Relaxed structures: Ir3CuAl3

Biaxial strain was applied to Ir3CuAl3 in the (10-10) plane. Positive strain is tensile. The atoms and the rest of the lattice relaxed, so that the only stress is the imposed one.

Ir3CuAl3 (R3m), -1.2% biaxial strain in the (10-10) plane, relaxed in r2SCAN (VASP):
{"group": "Cm", "cell": {"a": 4.851, "b": 2.745, "c": 14.681, "beta": 96.33}, "sites": [["Al", "2a", 0.0741, 0.5, 0.7139], ["Al", "2a", 0.2108, 0.5, 0.1373], ["Al", "2a", 0.2897, 0, 0.8668], ["Cu", "2a", 0.0016, 0, 0.001], ["Ir", "2a", 0.1416, 0, 0.4265], ["Ir", "2a", 0.3601, 0.5, 0.5788], ["Ir", "2a", 0.4221, 0, 0.2757]]}

Ir3CuAl3 (R3m), -1.2% biaxial strain in the (10-10) plane, relaxed in PBEsol (VASP):
{"group": "Cm", "cell": {"a": 4.838, "b": 2.736, "c": 14.659, "beta": 96.31}, "sites": [["Al", "2a", 0.0741, 0.5, 0.7136], ["Al", "2a", 0.2108, 0.5, 0.1373], ["Al", "2a", 0.2897, 0, 0.8672], ["Cu", "2a", 0.0016, 0, 0.0013], ["Ir", "2a", 0.1415, 0, 0.4264], ["Ir", "2a", 0.3598, 0.5, 0.5776], ["Ir", "2a", 0.4224, 0, 0.2765]]}

Ir3CuAl3 (R3m), -2.4% biaxial strain in the (10-10) plane, relaxed in r2SCAN (VASP):
{"group": "Cm", "cell": {"a": 4.893, "b": 2.711, "c": 14.503, "beta": 96.36}, "sites": [["Al", "2a", 0.21, 0.5, 0.1328], ["Al", "2a", 0.2906, 0, 0.8639], ["Al", "2a", 0.4234, 0, 0.2849], ["Cu", "2a", 0.4979, 0.5, 0.9994], ["Ir", "2a", 0.0802, 0.5, 0.725], ["Ir", "2a", 0.1394, 0, 0.4205], ["Ir", "2a", 0.3586, 0.5, 0.5734]]}

Ir3CuAl3 (R3m), -2.4% biaxial strain in the (10-10) plane, relaxed in PBEsol (VASP):
{"group": "Cm", "cell": {"a": 4.88, "b": 2.703, "c": 14.482, "beta": 96.33}, "sites": [["Al", "2a", 0.0768, 0.5, 0.7149], ["Al", "2a", 0.2093, 0.5, 0.1361], ["Al", "2a", 0.2899, 0, 0.8676], ["Cu", "2a", 0.0021, 0, 0.0008], ["Ir", "2a", 0.1413, 0, 0.4265], ["Ir", "2a", 0.3606, 0.5, 0.5784], ["Ir", "2a", 0.42, 0, 0.2757]]}

Ir3CuAl3 (R3m), -3.6% biaxial strain in the (10-10) plane, relaxed in r2SCAN (VASP):
{"group": "Cm", "cell": {"a": 4.938, "b": 2.678, "c": 14.324, "beta": 96.32}, "sites": [["Al", "2a", 0.21, 0.5, 0.1324], ["Al", "2a", 0.2917, 0, 0.865], ["Al", "2a", 0.4213, 0, 0.2837], ["Cu", "2a", 0.4976, 0.5, 0.9999], ["Ir", "2a", 0.0818, 0.5, 0.7257], ["Ir", "2a", 0.139, 0, 0.4198], ["Ir", "2a", 0.3586, 0.5, 0.5734]]}

Ir3CuAl3 (R3m), -3.6% biaxial strain in the (10-10) plane, relaxed in PBEsol (VASP):
{"group": "Cm", "cell": {"a": 4.926, "b": 2.67, "c": 14.302, "beta": 96.3}, "sites": [["Al", "2a", 0.2102, 0.5, 0.1321], ["Al", "2a", 0.2918, 0, 0.865], ["Al", "2a", 0.4211, 0, 0.284], ["Cu", "2a", 0.4979, 0.5, 0.9997], ["Ir", "2a", 0.0816, 0.5, 0.725], ["Ir", "2a", 0.1388, 0, 0.4208], ["Ir", "2a", 0.3586, 0.5, 0.5735]]}

Ir3CuAl3 (R3m), -3.6% biaxial strain in the (10-10) plane, other dimensions held, relaxed in r2SCAN (VASP):
{"group": "Cm", "cell": {"a": 4.812, "b": 2.678, "c": 14.327, "beta": 96.43}, "sites": [["Al", "2a", 0.0769, 0.5, 0.7173], ["Al", "2a", 0.2094, 0.5, 0.1342], ["Al", "2a", 0.29, 0, 0.8675], ["Cu", "2a", 0.0016, 0, 0.9998], ["Ir", "2a", 0.1415, 0, 0.4267], ["Ir", "2a", 0.3609, 0.5, 0.5807], ["Ir", "2a", 0.4198, 0, 0.2738]]}

Ir3CuAl3 (R3m), -3.6% biaxial strain in the (10-10) plane, other dimensions held, relaxed in PBEsol (VASP):
{"group": "Cm", "cell": {"a": 4.797, "b": 2.67, "c": 14.306, "beta": 96.42}, "sites": [["Al", "2a", 0.2101, 0.5, 0.1323], ["Al", "2a", 0.2907, 0, 0.8658], ["Al", "2a", 0.423, 0, 0.2829], ["Cu", "2a", 0.4985, 0.5, 0], ["Ir", "2a", 0.08, 0.5, 0.7255], ["Ir", "2a", 0.1391, 0, 0.4202], ["Ir", "2a", 0.3586, 0.5, 0.5734]]}
